Relaxed structures: InVO4

Hydrostatic pressure was applied to InVO4. The atoms and the lattice relaxed at each pressure.

InVO4 (Cmcm), relaxed in mBEEF (VASP):
{"group": "Cmcm", "cell": {"a": 5.776, "b": 8.559, "c": 6.675}, "sites": [["In", "4a", 0, 0, 0], ["O", "8f", 0, 0.2478, 0.0476], ["O", "8g", 0.2429, 0.0261, 0.75], ["V", "4c", 0, 0.3604, 0.25]]}

InVO4 (Cmcm), relaxed in BLYP (SIESTA):
{"group": "Cmcm", "cell": {"a": 5.864, "b": 8.82, "c": 6.873}, "sites": [["In", "4a", 0, 0, 0], ["O", "8f", 0, 0.2467, 0.5493], ["O", "8g", 0.2445, 0.028, 0.25], ["V", "4c", 0, 0.3568, 0.75]]}

InVO4 (Cmcm), at 5 GPa, relaxed in HSE06 (our DFT code):
{"group": "Cmcm", "cell": {"a": 5.702, "b": 8.288, "c": 6.539}, "sites": [["In", "4a", 0, 0, 0], ["O", "8f", 0, 0.2537, 0.0427], ["O", "8g", 0.2435, 0.0184, 0.75], ["V", "4c", 0, 0.3653, 0.25]]}

InVO4 (Cmcm), at 5 GPa, relaxed in PBEsol (our DFT code):
{"group": "Cmcm", "cell": {"a": 5.723, "b": 8.201, "c": 6.516}, "sites": [["In", "4a", 0, 0, 0], ["O", "8f", 0, 0.2567, 0.5383], ["O", "8g", 0.2434, 0.0129, 0.25], ["V", "4c", 0, 0.369, 0.75]]}

InVO4 (Cmcm), at 5 GPa, relaxed in r2SCAN (our DFT code):
{"group": "Cmcm", "cell": {"a": 5.731, "b": 8.199, "c": 6.528}, "sites": [["In", "4a", 0, 0, 0], ["O", "8f", 0, 0.2568, 0.0389], ["O", "8g", 0.2431, 0.0136, 0.75], ["V", "4c", 0, 0.3691, 0.25]]}

InVO4 (Cmcm), at 5 GPa, relaxed in mBEEF (VASP):
{"group": "Cmcm", "cell": {"a": 5.727, "b": 8.317, "c": 6.535}, "sites": [["In", "4a", 0, 0, 0], ["O", "8f", 0, 0.2535, 0.0403], ["O", "8g", 0.2443, 0.0178, 0.75], ["V", "4c", 0, 0.3652, 0.25]]}

InVO4 (Cmcm), at 5 GPa, relaxed in BLYP (SIESTA):
{"group": "Cmcm", "cell": {"a": 5.827, "b": 8.492, "c": 6.726}, "sites": [["In", "4a", 0, 0, 0], ["O", "8f", 0, 0.2548, 0.5419], ["O", "8g", 0.2449, 0.0168, 0.25], ["V", "4c", 0, 0.365, 0.75]]}

InVO4 (Cmcm), at 10 GPa, relaxed in HSE06 (our DFT code) (doubtful: two programs disagree under PBEsol):
{"group": "Cmcm", "cell": {"a": 5.7, "b": 7.97, "c": 6.454}, "sites": [["In", "4a", 0, 0, 0], ["O", "8f", 0, 0.2627, 0.5369], ["O", "8g", 0.2427, 0.0075, 0.25], ["V", "4c", 0, 0.3751, 0.75]]}

InVO4 (Cmcm), at 10 GPa, relaxed in PBEsol (our DFT code) (doubtful: two programs disagree under PBEsol):
{"group": "Cmcm", "cell": {"a": 5.741, "b": 7.779, "c": 6.442}, "sites": [["In", "4a", 0, 0, 0], ["O", "8f", 0, 0.2696, 0.5323], ["O", "8g", 0.2411, 0.0016, 0.75], ["V", "4c", 0, 0.3836, 0.75]]}

InVO4 (Cmcm), at 10 GPa, relaxed in r2SCAN (our DFT code) (doubtful: two programs disagree under PBEsol):
{"group": "Cmcm", "cell": {"a": 5.746, "b": 7.812, "c": 6.458}, "sites": [["In", "4a", 0, 0, 0], ["O", "8f", 0, 0.2685, 0.0333], ["O", "8g", 0.2409, 0.0008, 0.75], ["V", "4c", 0, 0.3823, 0.25]]}

InVO4 (Cmcm), at 10 GPa, relaxed in BLYP (SIESTA):
{"group": "Cmcm", "cell": {"a": 5.827, "b": 8.089, "c": 6.62}, "sites": [["In", "4a", 0, 0, 0], ["O", "8f", 0, 0.266, 0.0352], ["O", "8g", 0.2439, 0.0029, 0.75], ["V", "4c", 0, 0.3772, 0.25]]}

InVO4 (Cmcm), at 15 GPa, relaxed in HSE06 (our DFT code):
{"group": "Cmcm", "cell": {"a": 6.112, "b": 6.879, "c": 6.209}, "sites": [["In", "4a", 0, 0, 0], ["O", "8f", 0, 0.3106, 0.0263], ["O", "8g", 0.2247, 0.0217, 0.25], ["V", "4c", 0, 0.443, 0.25]]}

InVO4 (Cmcm), at 15 GPa, relaxed in PBEsol (our DFT code):
{"group": "Cmcm", "cell": {"a": 6.202, "b": 6.774, "c": 6.122}, "sites": [["In", "4a", 0, 0, 0], ["O", "8f", 0, 0.3152, 0.519], ["O", "8g", 0.2234, 0.025, 0.75], ["V", "4c", 0, 0.4526, 0.75]]}

InVO4 (Cmcm), at 15 GPa, relaxed in r2SCAN (our DFT code):
{"group": "Cmcm", "cell": {"a": 6.184, "b": 6.808, "c": 6.168}, "sites": [["In", "4a", 0, 0, 0], ["O", "8f", 0, 0.3135, 0.521], ["O", "8g", 0.2234, 0.0222, 0.75], ["V", "4c", 0, 0.4493, 0.75]]}

InVO4 (Cmcm), at 15 GPa, relaxed in mBEEF (VASP):
{"group": "Cmcm", "cell": {"a": 6.234, "b": 6.79, "c": 6.161}, "sites": [["In", "4a", 0, 0, 0], ["O", "8f", 0, 0.3156, 0.0197], ["O", "8g", 0.2225, 0.019, 0.25], ["V", "4c", 0, 0.4532, 0.25]]}

InVO4 (Cmcm), at 15 GPa, relaxed in BLYP (SIESTA):
{"group": "Cmcm", "cell": {"a": 6.215, "b": 7.046, "c": 6.387}, "sites": [["In", "4a", 0, 0, 0], ["O", "8f", 0, 0.3108, 0.5262], ["O", "8g", 0.2256, 0.0259, 0.75], ["V", "4c", 0, 0.4417, 0.75]]}
